Computed properties of CaZnGa2 (R-3m)

The starting structure is a calculated one from the Alexandria database (agm001951998).

How was it computed?
Structure relaxed by r2SCAN in our DFT code. Relaxed separately: the hybrid HSE06 (our DFT code).

Computing times, on virtual CPUs of a shared AMD EPYC server
Method | k-points | One run
r2SCAN (our DFT code) | 11×11×11 | 45 s on 1 CPU
r2SCAN (VASP) | 11×11×11 | not given
r2SCAN+D3(BJ)+SOC (our DFT code) | 11×11×11 | 79 s on 1 CPU
r2SCAN-L (VASP) | 11×11×11 | not given
HSE06 (our DFT code) | 9×9×9 | 36 s on 6 CPUs
One run is the wall time to compute the 4-atom cell from scratch, at fixed geometry with those k-points, plus any analysis of its bands, orbitals and charges, which differs between methods.

The plasma energy is the unscreened one, from the bands' slopes on the Fermi surface, which was sampled on a fine grid of its own, and not on the k-mesh. It is not the plasmon's energy, which is shifted by transitions between bands. Among metals that have been measured, Drude fits to optical data mostly come within 10% of such values for simple and noble metals. They are up to about 40% lower for transition metals and their compounds, and lower still for strongly correlated ones. The mean over directions is a root mean square. The product ρλ of resistivity and mean free path follows from the Fermi surface alone, which was sampled on a fine grid of its own, and not on the k-mesh. It assumes one mean free path λ for all electrons, and gives neither ρ nor λ by itself. The smaller it is, the less resistivity a thin film's or wire's surfaces add. As a guide to real films it is rough: among metals that have been measured, fits to resistivity against thickness match it for some, and are larger for most, at times tenfold. The mean over directions is a harmonic one. HSE06 tends to make a metal's bands too wide and its moments too large, so a GGA is often nearer to measurement.

What does the calculation predict?
Property | Method and value
Formation energy (eV/atom) | r2SCAN gives −0.368, HSE06 gives −0.315
Volume per atom (Å³) | r2SCAN gives 20.90, HSE06 gives 21.59
Drude plasma energy (mean over directions), in eV | r2SCAN gives 5.31
Resistivity times mean free path, ρλ (mean over directions), in 10⁻¹⁶ Ω m² | r2SCAN gives 15.1

It has no band gap in r2SCAN. It has none in HSE06 either. Local-orbital LDA in the program SIESTA disagrees on the volume per atom, giving 19.29 Å³.

What is known of its stability?
At 0 K, PBEsol in our DFT code finds no imaginary vibration in a supercell of 256 atoms.

Where are the atoms?
The crystal is trigonal (R-3m). Its primitive cell in extended XYZ format, in Å:
4
Lattice="-2.1044 3.645 0 2.1044 3.645 0 -2.1044 -1.215 -5.4496" pbc="T T T"
Ca 0 0 0
Zn -2.104 1.215 -2.725
Ga 0 2.43 -1.93
Ga -2.104 3.645 -3.52